Relaxed structures: TaNi5

In TaNi5, a fraction x of the Ta atoms was replaced by Nb. Every composition used one cell of 12 atoms with 2 of these sites, and the atoms and the lattice relaxed.

TaNi5 (P-1), relaxed in r2SCAN (VASP):
{"group": "P-1", "cell": {"a": 3.543, "b": 4.41, "c": 5.109, "alpha": 107.45, "beta": 90.0, "gamma": 113.67}, "sites": [["Ni", "1b", 0, 0, 0.5], ["Ni", "2i", 0.3308, 0.661, 0.661], ["Ni", "2i", 0.3362, 0.6724, 0.1786], ["Ta", "1a", 0, 0, 0]]}

TaNi5 (P-1), relaxed in PBEsol (VASP):
{"group": "P-1", "cell": {"a": 3.534, "b": 4.391, "c": 5.087, "alpha": 107.34, "beta": 90.0, "gamma": 113.72}, "sites": [["Ni", "1b", 0, 0, 0.5], ["Ni", "2i", 0.331, 0.6615, 0.6616], ["Ni", "2i", 0.3361, 0.6722, 0.1785], ["Ta", "1a", 0, 0, 0]]}

TaNbNi10 (P-1), relaxed in PBEsol (VASP):
{"group": "P-1", "cell": {"a": 4.39, "b": 5.638, "c": 6.193, "alpha": 111.72, "beta": 90.87, "gamma": 104.89}, "sites": [["Nb", "1a", 0, 0, 0], ["Ni", "2i", 0.085, 0.7573, 0.5788], ["Ni", "2i", 0.1651, 0.5039, 0.1653], ["Ni", "2i", 0.25, 0.25, 0.75], ["Ni", "2i", 0.3349, 0.9962, 0.3346], ["Ni", "2i", 0.4151, 0.7428, 0.921], ["Ta", "1h", 0.5, 0.5, 0.5]]}

NbNi5 (P-1), relaxed in r2SCAN (VASP):
{"group": "P-1", "cell": {"a": 3.55, "b": 4.411, "c": 5.102, "alpha": 107.5, "beta": 90.0, "gamma": 113.73}, "sites": [["Nb", "1a", 0, 0, 0], ["Ni", "1b", 0, 0, 0.5], ["Ni", "2i", 0.3299, 0.6604, 0.6607], ["Ni", "2i", 0.3363, 0.6726, 0.1786]]}

NbNi5 (P-1), relaxed in PBEsol (VASP):
{"group": "P-1", "cell": {"a": 3.538, "b": 4.39, "c": 5.079, "alpha": 72.61, "beta": 90.0, "gamma": 66.23}, "sites": [["Nb", "1a", 0, 0, 0], ["Ni", "1b", 0, 0, 0.5], ["Ni", "2i", 0.3308, 0.3389, 0.6614], ["Ni", "2i", 0.3362, 0.3276, 0.1782]]}
